Trigonal LaBiIn2O6 from first principles

LaBiIn2O6 was modelled from YBiIn2O6 (P-3m1; itself made from YScO3 by substitution) by replacing Y by La.

The geometry is from PBEsol (VASP, 520 eV cutoff) under symmetry constraints. Single-point runs followed with the hybrid HSEsol (VASP). Values from the machine-learned potential MACE-MPA-0 follow a separate relaxation.

Computing times, on virtual CPUs of a shared server
Method | k-points | One run
PBEsol (VASP) | 8×8×2 | 3.1 min on 1 CPU
r2SCAN (VASP) | 8×8×2 | 6 min on 1 CPU
HSEsol (VASP) | 4×4×1 | 6.5 min on 1 CPU
MACE-MPA-0 | n/a | under 1 s on 1 CPU
One run is the wall time to compute the 10-atom cell from scratch, at fixed geometry with those k-points, plus any analysis of its bands, orbitals and charges, which differs between methods.

A machine-learned potential finds that this structure, once disturbed, distorts and gains at least 10 meV per atom. The HSEsol k-mesh misses a band edge, which was reached by a step of 0.41 eV along the PBEsol bands. Spin-orbit coupling is left out of the properties listed below, though the crystal holds Bi.

Property | Method and value
Band gap (eV) | PBEsol gives 1.49, HSEsol gives 2.47
Formation energy (eV/atom) | PBEsol gives −2.007, MACE-MPA-0 gives −2.093
Volume per atom (Å³) | PBEsol gives 15.33, MACE-MPA-0 gives 15.88
Bulk modulus (GPa) | MACE-MPA-0 gives 126
Harmonic-mean electron mass (m_e) | PBEsol gives 0.580
Harmonic-mean hole mass (m_e) | PBEsol gives 1.97

In PBEsol the gap is indirect; the valence edge is mainly O p and Bi s.

At 0 K, MACE-MPA-0 finds it unstable, with imaginary vibration in a supercell of 40 atoms (down to 100i cm⁻¹).

data_LaBiIn2O6
_symmetry_space_group_name_H-M 'P-3m1'
_symmetry_Int_Tables_number 164
_cell_length_a 3.773
_cell_length_b 3.773
_cell_length_c 12.437
_cell_angle_alpha 90
_cell_angle_beta 90
_cell_angle_gamma 120
loop_
_atom_site_label
_atom_site_fract_x
_atom_site_fract_y
_atom_site_fract_z
O1 0.3333 0.6667 0.4183
O2 0.3333 0.6667 0.0823
O3 0 0 0.2516
La1 0 0 0.5
In1 0.3333 0.6667 0.2504
Bi1 0 0 0